Relaxed structures: MgZnO2

Hydrostatic pressure was applied to MgZnO2. The atoms and the lattice relaxed at each pressure.

MgZnO2 (P4/nmm), relaxed in PBEsol+U (Quantum ESPRESSO):
{"group": "P4/nmm", "origin": 2, "cell": {"a": 3.004, "c": 8.478}, "sites": [["Mg", "2c", 0.25, 0.25, 0.8741], ["O", "2c", 0.25, 0.25, 0.1224], ["O", "2c", 0.25, 0.25, 0.6267], ["Zn", "2c", 0.25, 0.25, 0.3749]]}

MgZnO2 (P4/nmm), relaxed in optB88-vdW (SIESTA):
{"group": "P4/nmm", "origin": 2, "cell": {"a": 3.037, "c": 8.567}, "sites": [["Mg", "2c", 0.25, 0.25, 0.8741], ["O", "2c", 0.25, 0.25, 0.1224], ["O", "2c", 0.25, 0.25, 0.6268], ["Zn", "2c", 0.25, 0.25, 0.3751]]}

MgZnO2 (P4/nmm), at 1.5 GPa, relaxed in r2SCAN (VASP):
{"group": "P4/nmm", "origin": 2, "cell": {"a": 2.99, "c": 8.453}, "sites": [["Mg", "2c", 0.25, 0.25, 0.8749], ["O", "2c", 0.25, 0.25, 0.1219], ["O", "2c", 0.25, 0.25, 0.6277], ["Zn", "2c", 0.25, 0.25, 0.3746]]}

MgZnO2 (P4/nmm), at 1.5 GPa, relaxed in PBEsol (VASP):
{"group": "P4/nmm", "origin": 2, "cell": {"a": 2.995, "c": 8.455}, "sites": [["Mg", "2c", 0.25, 0.25, 0.8741], ["O", "2c", 0.25, 0.25, 0.1223], ["O", "2c", 0.25, 0.25, 0.6268], ["Zn", "2c", 0.25, 0.25, 0.3747]]}

MgZnO2 (P4/nmm), at 1.5 GPa, relaxed in PBEsol+U (Quantum ESPRESSO):
{"group": "P4/nmm", "origin": 2, "cell": {"a": 2.995, "c": 8.455}, "sites": [["Mg", "2c", 0.25, 0.25, 0.8742], ["O", "2c", 0.25, 0.25, 0.1223], ["O", "2c", 0.25, 0.25, 0.6268], ["Zn", "2c", 0.25, 0.25, 0.3749]]}

MgZnO2 (P4/nmm), at 1.5 GPa, relaxed in optB88-vdW (SIESTA):
{"group": "P4/nmm", "origin": 2, "cell": {"a": 3.028, "c": 8.542}, "sites": [["Mg", "2c", 0.25, 0.25, 0.8741], ["O", "2c", 0.25, 0.25, 0.1223], ["O", "2c", 0.25, 0.25, 0.6268], ["Zn", "2c", 0.25, 0.25, 0.3749]]}

MgZnO2 (P4/nmm), at 3 GPa, relaxed in r2SCAN (VASP):
{"group": "P4/nmm", "origin": 2, "cell": {"a": 2.982, "c": 8.433}, "sites": [["Mg", "2c", 0.25, 0.25, 0.8749], ["O", "2c", 0.25, 0.25, 0.1218], ["O", "2c", 0.25, 0.25, 0.6277], ["Zn", "2c", 0.25, 0.25, 0.3745]]}

MgZnO2 (P4/nmm), at 3 GPa, relaxed in PBEsol (VASP):
{"group": "P4/nmm", "origin": 2, "cell": {"a": 2.986, "c": 8.432}, "sites": [["Mg", "2c", 0.25, 0.25, 0.8742], ["O", "2c", 0.25, 0.25, 0.1222], ["O", "2c", 0.25, 0.25, 0.6269], ["Zn", "2c", 0.25, 0.25, 0.3746]]}

MgZnO2 (P4/nmm), at 3 GPa, relaxed in PBEsol+U (Quantum ESPRESSO):
{"group": "P4/nmm", "origin": 2, "cell": {"a": 2.987, "c": 8.433}, "sites": [["Mg", "2c", 0.25, 0.25, 0.8742], ["O", "2c", 0.25, 0.25, 0.1223], ["O", "2c", 0.25, 0.25, 0.6269], ["Zn", "2c", 0.25, 0.25, 0.3748]]}

MgZnO2 (P4/nmm), at 3 GPa, relaxed in optB88-vdW (SIESTA):
{"group": "P4/nmm", "origin": 2, "cell": {"a": 3.019, "c": 8.516}, "sites": [["Mg", "2c", 0.25, 0.25, 0.8741], ["O", "2c", 0.25, 0.25, 0.1223], ["O", "2c", 0.25, 0.25, 0.6269], ["Zn", "2c", 0.25, 0.25, 0.3748]]}

MgZnO2 (P4/nmm), at 4.5 GPa, relaxed in r2SCAN (VASP):
{"group": "P4/nmm", "origin": 2, "cell": {"a": 2.975, "c": 8.413}, "sites": [["Mg", "2c", 0.25, 0.25, 0.8749], ["O", "2c", 0.25, 0.25, 0.1218], ["O", "2c", 0.25, 0.25, 0.6278], ["Zn", "2c", 0.25, 0.25, 0.3744]]}

MgZnO2 (P4/nmm), at 4.5 GPa, relaxed in PBEsol (VASP):
{"group": "P4/nmm", "origin": 2, "cell": {"a": 2.978, "c": 8.41}, "sites": [["Mg", "2c", 0.25, 0.25, 0.8742], ["O", "2c", 0.25, 0.25, 0.1221], ["O", "2c", 0.25, 0.25, 0.6269], ["Zn", "2c", 0.25, 0.25, 0.3746]]}

MgZnO2 (P4/nmm), at 4.5 GPa, relaxed in PBEsol+U (Quantum ESPRESSO):
{"group": "P4/nmm", "origin": 2, "cell": {"a": 2.979, "c": 8.411}, "sites": [["Mg", "2c", 0.25, 0.25, 0.8743], ["O", "2c", 0.25, 0.25, 0.1222], ["O", "2c", 0.25, 0.25, 0.6269], ["Zn", "2c", 0.25, 0.25, 0.3747]]}

MgZnO2 (P4/nmm), at 4.5 GPa, relaxed in optB88-vdW (SIESTA):
{"group": "P4/nmm", "origin": 2, "cell": {"a": 3.009, "c": 8.487}, "sites": [["Mg", "2c", 0.25, 0.25, 0.8741], ["O", "2c", 0.25, 0.25, 0.1223], ["O", "2c", 0.25, 0.25, 0.627], ["Zn", "2c", 0.25, 0.25, 0.3749]]}
